Relaxed structures: Ge2STe

In Ge2STe, every Ge atom was replaced by Cd, Sn or Pb. Each began in the structure of Ge2STe, and the atoms and the lattice relaxed within its symmetry.

Sn2STe (Pm), relaxed in PBE (VASP):
{"group": "Pm", "cell": {"a": 4.591, "b": 4.305, "c": 6.398, "beta": 96.34}, "sites": [["S", "1a", 0.0932, 0, 0.4485], ["Sn", "1a", 0.0104, 0, 0.0318], ["Sn", "1b", 0.467, 0.5, 0.4838], ["Te", "1b", 0.5133, 0.5, 0.9939]]}
